Relaxed structures: CoCu6

In CoCu6, every Cu atom was replaced by Fe, Ru or Ag. Each began in the structure of CoCu6, and the atoms and the lattice relaxed within its symmetry.

CoFe6 (R-3m), relaxed in PBEsol (VASP):
{"group": "R-3m", "cell": {"a": 2.406, "c": 41.276}, "sites": [["Co", "3a", 0, 0, 0], ["Fe", "6c", 0, 0, 0.1429], ["Fe", "6c", 0, 0, 0.2853], ["Fe", "6c", 0, 0, 0.4285]]}

CoFe6 (R-3m), held on the lattice of CoCu6, spin-polarized, relaxed in PBEsol (VASP):
{"group": "R-3m", "cell": {"a": 2.501, "c": 43.4}, "sites": [["Co", "3a", 0, 0, 0], ["Fe", "6c", 0, 0, 0.1424], ["Fe", "6c", 0, 0, 0.2874], ["Fe", "6c", 0, 0, 0.4274]]}
